Relaxed structures: In4AsPSb2

A uniaxial stress strained In4AsPSb2 along [001]. Positive strain is tensile. The atoms and the rest of the lattice relaxed, so that the only stress is the imposed one.

In4AsPSb2 (I-4), relaxed in SOGGA (VASP):
{"group": "I-4", "cell": {"a": 6.236, "c": 12.388}, "sites": [["As", "2b", 0, 0, 0.5], ["In", "8g", 0.2214, 0.744, 0.6272], ["P", "2d", 0, 0.5, 0.75], ["Sb", "2a", 0, 0, 0], ["Sb", "2c", 0, 0.5, 0.25]]}

In4AsPSb2 (I-4), relaxed in r2SCAN+D3(BJ)-ATM (our DFT code):
{"group": "I-4", "cell": {"a": 6.26, "c": 12.455}, "sites": [["As", "2b", 0, 0, 0.5], ["In", "8g", 0.2219, 0.7444, 0.6271], ["P", "2d", 0, 0.5, 0.75], ["Sb", "2a", 0, 0, 0], ["Sb", "2c", 0, 0.5, 0.25]]}

In4AsPSb2 (I-4), -1% uniaxial strain along [001], relaxed in r2SCAN (our DFT code):
{"group": "I-4", "cell": {"a": 6.307, "c": 12.382}, "sites": [["As", "2b", 0, 0, 0.5], ["In", "8g", 0.222, 0.7444, 0.6271], ["P", "2d", 0, 0.5, 0.75], ["Sb", "2a", 0, 0, 0], ["Sb", "2c", 0, 0.5, 0.25]]}

In4AsPSb2 (I-4), -1% uniaxial strain along [001], relaxed in PBEsol (our DFT code):
{"group": "I-4", "cell": {"a": 6.28, "c": 12.309}, "sites": [["As", "2b", 0, 0, 0.5], ["In", "8g", 0.2218, 0.7441, 0.6272], ["P", "2d", 0, 0.5, 0.75], ["Sb", "2a", 0, 0, 0], ["Sb", "2c", 0, 0.5, 0.25]]}

In4AsPSb2 (I-4), -1% uniaxial strain along [001], relaxed in LDA (VASP):
{"group": "I-4", "cell": {"a": 6.225, "c": 12.205}, "sites": [["As", "2b", 0, 0, 0.5], ["In", "8g", 0.2219, 0.7442, 0.6271], ["P", "2d", 0, 0.5, 0.75], ["Sb", "2a", 0, 0, 0], ["Sb", "2c", 0, 0.5, 0.25]]}

In4AsPSb2 (I-4), -1% uniaxial strain along [001], relaxed in r2SCAN+D3(BJ)-ATM (our DFT code):
{"group": "I-4", "cell": {"a": 6.282, "c": 12.33}, "sites": [["As", "2b", 0, 0, 0.5], ["In", "8g", 0.222, 0.7444, 0.6271], ["P", "2d", 0, 0.5, 0.75], ["Sb", "2a", 0, 0, 0], ["Sb", "2c", 0, 0.5, 0.25]]}

In4AsPSb2 (I-4), -1% uniaxial strain along [001], relaxed in HSE06 (VASP):
{"group": "I-4", "cell": {"a": 6.297, "c": 12.375}, "sites": [["As", "2b", 0, 0, 0.5], ["In", "8g", 0.2223, 0.7444, 0.6271], ["P", "2d", 0, 0.5, 0.75], ["Sb", "2a", 0, 0, 0], ["Sb", "2c", 0, 0.5, 0.25]]}

In4AsPSb2 (I-4), +1% uniaxial strain along [001], relaxed in r2SCAN (our DFT code):
{"group": "I-4", "cell": {"a": 6.264, "c": 12.632}, "sites": [["As", "2b", 0, 0, 0.5], ["In", "8g", 0.2219, 0.7443, 0.627], ["P", "2d", 0, 0.5, 0.75], ["Sb", "2a", 0, 0, 0], ["Sb", "2c", 0, 0.5, 0.25]]}

In4AsPSb2 (I-4), +1% uniaxial strain along [001], relaxed in PBEsol (our DFT code):
{"group": "I-4", "cell": {"a": 6.235, "c": 12.558}, "sites": [["As", "2b", 0, 0, 0.5], ["In", "8g", 0.2217, 0.7441, 0.6271], ["P", "2d", 0, 0.5, 0.75], ["Sb", "2a", 0, 0, 0], ["Sb", "2c", 0, 0.5, 0.25]]}

In4AsPSb2 (I-4), +1% uniaxial strain along [001], relaxed in LDA (VASP):
{"group": "I-4", "cell": {"a": 6.18, "c": 12.452}, "sites": [["As", "2b", 0, 0, 0.5], ["In", "8g", 0.2218, 0.7442, 0.6271], ["P", "2d", 0, 0.5, 0.75], ["Sb", "2a", 0, 0, 0], ["Sb", "2c", 0, 0.5, 0.25]]}

In4AsPSb2 (I-4), +1% uniaxial strain along [001], relaxed in r2SCAN+D3(BJ)-ATM (our DFT code):
{"group": "I-4", "cell": {"a": 6.238, "c": 12.579}, "sites": [["As", "2b", 0, 0, 0.5], ["In", "8g", 0.2218, 0.7444, 0.627], ["P", "2d", 0, 0.5, 0.75], ["Sb", "2a", 0, 0, 0], ["Sb", "2c", 0, 0.5, 0.25]]}

In4AsPSb2 (I-4), +1% uniaxial strain along [001], relaxed in HSE06 (VASP):
{"group": "I-4", "cell": {"a": 6.255, "c": 12.625}, "sites": [["As", "2b", 0, 0, 0.5], ["In", "8g", 0.2222, 0.7443, 0.6271], ["P", "2d", 0, 0.5, 0.75], ["Sb", "2a", 0, 0, 0], ["Sb", "2c", 0, 0.5, 0.25]]}

In4AsPSb2 (I-4), +2% uniaxial strain along [001], relaxed in r2SCAN (our DFT code):
{"group": "I-4", "cell": {"a": 6.243, "c": 12.757}, "sites": [["As", "2b", 0, 0, 0.5], ["In", "8g", 0.2219, 0.7443, 0.627], ["P", "2d", 0, 0.5, 0.75], ["Sb", "2a", 0, 0, 0], ["Sb", "2c", 0, 0.5, 0.25]]}

In4AsPSb2 (I-4), +2% uniaxial strain along [001], relaxed in PBEsol (our DFT code):
{"group": "I-4", "cell": {"a": 6.213, "c": 12.682}, "sites": [["As", "2b", 0, 0, 0.5], ["In", "8g", 0.2216, 0.7441, 0.6271], ["P", "2d", 0, 0.5, 0.75], ["Sb", "2a", 0, 0, 0], ["Sb", "2c", 0, 0.5, 0.25]]}

In4AsPSb2 (I-4), +2% uniaxial strain along [001], relaxed in LDA (VASP):
{"group": "I-4", "cell": {"a": 6.158, "c": 12.575}, "sites": [["As", "2b", 0, 0, 0.5], ["In", "8g", 0.2217, 0.7441, 0.6271], ["P", "2d", 0, 0.5, 0.75], ["Sb", "2a", 0, 0, 0], ["Sb", "2c", 0, 0.5, 0.25]]}

In4AsPSb2 (I-4), +2% uniaxial strain along [001], relaxed in SOGGA (VASP):
{"group": "I-4", "cell": {"a": 6.191, "c": 12.635}, "sites": [["As", "2b", 0, 0, 0.5], ["In", "8g", 0.2213, 0.7439, 0.6272], ["P", "2d", 0, 0.5, 0.75], ["Sb", "2a", 0, 0, 0], ["Sb", "2c", 0, 0.5, 0.25]]}

In4AsPSb2 (I-4), +2% uniaxial strain along [001], relaxed in r2SCAN+D3(BJ)-ATM (our DFT code):
{"group": "I-4", "cell": {"a": 6.217, "c": 12.704}, "sites": [["As", "2b", 0, 0, 0.5], ["In", "8g", 0.2218, 0.7443, 0.627], ["P", "2d", 0, 0.5, 0.75], ["Sb", "2a", 0, 0, 0], ["Sb", "2c", 0, 0.5, 0.25]]}

In4AsPSb2 (I-4), +2% uniaxial strain along [001], relaxed in HSE06 (VASP):
{"group": "I-4", "cell": {"a": 6.237, "c": 12.75}, "sites": [["As", "2b", 0, 0, 0.5], ["In", "8g", 0.2222, 0.7443, 0.627], ["P", "2d", 0, 0.5, 0.75], ["Sb", "2a", 0, 0, 0], ["Sb", "2c", 0, 0.5, 0.25]]}

In4AsPSb2 (I-4), +2% uniaxial strain along [001], other dimensions held, relaxed in r2SCAN (our DFT code):
{"group": "I-4", "cell": {"a": 6.285, "c": 12.757}, "sites": [["As", "2b", 0, 0, 0.5], ["In", "8g", 0.222, 0.7443, 0.627], ["P", "2d", 0, 0.5, 0.75], ["Sb", "2a", 0, 0, 0], ["Sb", "2c", 0, 0.5, 0.25]]}

In4AsPSb2 (I-4), +2% uniaxial strain along [001], other dimensions held, relaxed in PBEsol (our DFT code):
{"group": "I-4", "cell": {"a": 6.257, "c": 12.682}, "sites": [["As", "2b", 0, 0, 0.5], ["In", "8g", 0.2218, 0.7441, 0.6271], ["P", "2d", 0, 0.5, 0.75], ["Sb", "2a", 0, 0, 0], ["Sb", "2c", 0, 0.5, 0.25]]}

In4AsPSb2 (I-4), +2% uniaxial strain along [001], other dimensions held, relaxed in LDA (VASP):
{"group": "I-4", "cell": {"a": 6.202, "c": 12.575}, "sites": [["As", "2b", 0, 0, 0.5], ["In", "8g", 0.2219, 0.7441, 0.6271], ["P", "2d", 0, 0.5, 0.75], ["Sb", "2a", 0, 0, 0], ["Sb", "2c", 0, 0.5, 0.25]]}

In4AsPSb2 (I-4), +2% uniaxial strain along [001], other dimensions held, relaxed in r2SCAN+D3(BJ)-ATM (our DFT code):
{"group": "I-4", "cell": {"a": 6.26, "c": 12.704}, "sites": [["As", "2b", 0, 0, 0.5], ["In", "8g", 0.2219, 0.7443, 0.627], ["P", "2d", 0, 0.5, 0.75], ["Sb", "2a", 0, 0, 0], ["Sb", "2c", 0, 0.5, 0.25]]}

In4AsPSb2 (I-4), +2% uniaxial strain along [001], other dimensions held, relaxed in HSE06 (VASP):
{"group": "I-4", "cell": {"a": 6.279, "c": 12.75}, "sites": [["As", "2b", 0, 0, 0.5], ["In", "8g", 0.2224, 0.7443, 0.6271], ["P", "2d", 0, 0.5, 0.75], ["Sb", "2a", 0, 0, 0], ["Sb", "2c", 0, 0.5, 0.25]]}
